Crystal record: KMgCrF6 (Imma)

The starting structure is that of RbMgCoF6 (Imma), with Co replaced by Cr, and Rb replaced by K.

VASP relaxed the atoms and the lattice in PBE+U, with PBE PAW potentials (F, Mg, K_sv, Cr_pv), a 520 eV cutoff, Gaussian smearing of 0.05 eV, U = 3.7 eV on Cr d and 4×4×4 k-points along the computed cell's own vectors. r2SCAN was run once at that geometry, with no U, from the same starting spins. Its potential for Cr has the 3p shell in the core. The spins are collinear and spin–orbit coupling is left out, so no moment has an orbital part. An atom's moment is the part within a sphere round it, so the atoms' moments needn't add up to the cell's. In a test, such moments on V to Ni lay typically 0.2 to 0.4 μB from measured ordered moments. In a test, a search of spin orders like the one below ended with antiparallel spins for three in four known antiferromagnets, and with parallel ones for seven in eight ferromagnets.

Computing times, on virtual CPUs of a shared Intel Xeon server
Method | k-points | Work | Runs | Total CPU time
PBE+U (VASP) | 4×4×4 | 1 cell of 18 atoms, relaxed | 3 | 62 min
r2SCAN (VASP) | 4×4×4 | 1 cell of 18 atoms, fixed geometry | 1 | 61 min
A total includes any relaxation, mostly from another method's geometry, and further runs for band edges, spin states, other properties or references, whose cells and meshes can differ.

A machine-learned potential finds that the relaxed structure, once disturbed, distorts and gains about 7 meV per atom or more. The PBE+U formation energy is against the pure elements, each relaxed by the same method but with no U on Cr. It includes the fitted corrections of Wang et al. (2021) that the Materials Project uses: −0.462 eV for each F and −1.999 eV for each Cr. In a test on known compounds, such values lay typically 0.05 eV per atom from measured enthalpies, and over 0.18 in one case of ten. It doesn't show whether the crystal is stable against other compounds.

Net spin moment of the 18-atom cell: PBE+U gives 6.00 μB, r2SCAN gives 6.00 μB
Formation energy: PBE+U gives −3.356 eV/atom
Volume: PBE+U gives 15.42 Å³ per atom

In PBE+U the state given has parallel spins, and a gap at the computed k-points. Its spins started with sizes of 4 μB on Cr. The crystal was first relaxed from a start with parallel spins, and one other pattern of signs was then tried at that geometry. The first state is the one given. The other had antiparallel spins that cancel, and lay within 1 meV per atom of Cr of it, above or below. So small a difference leaves the true order open. The relaxation kept the symmetry of the atoms and their starting spins. Any distortions of under 0.02 Å were then averaged out.

The crystal is orthorhombic (Imma). Its 18-atom cell in POSCAR format:
KMgCrF6
1.0
-3.6155 3.6816 5.214
3.6155 -3.6816 5.214
3.6155 3.6816 -5.214
F Mg K Cr
12 2 2 2
Direct
0.8164 0.0664 0.75
0.4293 0.6793 0.75
0.8263 0.6839 0.7531
0.4308 0.0731 0.7469
0.8263 0.0731 0.1423
0.4308 0.6839 0.3577
0.1836 0.9336 0.25
0.5707 0.3207 0.25
0.1737 0.3161 0.2469
0.5692 0.9269 0.2531
0.1737 0.9269 0.8577
0.5692 0.3161 0.6423
0.5 0 0
0.5 0.5 0.5
0.8352 0.5852 0.25
0.1648 0.4148 0.75
0.5 0 0.5
0 0 0

Spin moments in μB, in the same order of atoms:
PBE+U: 0.00 0.00 0.00 0.00 0.00 0.00 0.00 0.00 0.00 0.00 0.00 0.00 0.00 0.00 0.00 0.00 2.91 2.91
r2SCAN: 0.01 0.00 0.01 0.01 0.01 0.01 0.01 0.00 0.01 0.01 0.01 0.01 0.00 0.00 0.00 0.00 2.87 2.87